Relaxed structures: ScPt3

One point defect at a time was put into ScPt3: Sc vacancy; Pt-on-Sc antisite; N interstitial. The perfect cell has 32 atoms. Its lattice was held, and the atoms relaxed.

A neutral Sc vacancy in ScPt3 (Pm-3m), 32-atom cell, relaxed in PBE (VASP):
{"group": "Pm-3m", "cell": {"a": 8.009}, "sites": [["Pt", "12i", 0, 0.2466, 0.2466], ["Pt", "12j", 0.2492, 0.2492, 0.5], ["Sc", "1b", 0.5, 0.5, 0.5], ["Sc", "3c", 0, 0.5, 0.5], ["Sc", "3d", 0, 0, 0.5]]}

A neutral Pt-on-Sc antisite in ScPt3 (Pm-3m), 32-atom cell, relaxed in PBE (VASP):
{"group": "Pm-3m", "cell": {"a": 8.009}, "sites": [["Pt", "1a", 0, 0, 0], ["Pt", "12i", 0, 0.2492, 0.2492], ["Pt", "12j", 0.25, 0.25, 0.5], ["Sc", "1b", 0.5, 0.5, 0.5], ["Sc", "3c", 0, 0.5, 0.5], ["Sc", "3d", 0, 0, 0.5]]}

A neutral N interstitial in ScPt3 (Pm-3m), 32-atom cell, relaxed in PBE (VASP):
{"group": "P4/mmm", "cell": {"a": 8.009, "c": 8.009}, "sites": [["N", "1a", 0, 0, 0], ["Pt", "4l", 0, 0.2609, 0], ["Pt", "4m", 0, 0.2527, 0.5], ["Pt", "4n", 0.25, 0.5, 0], ["Pt", "4o", 0.2512, 0.5, 0.5], ["Pt", "8r", 0.2521, 0.2521, 0.2513], ["Sc", "2g", 0, 0, 0.2663], ["Sc", "2h", 0.5, 0.5, 0.25], ["Sc", "4i", 0, 0.5, 0.2544]]}
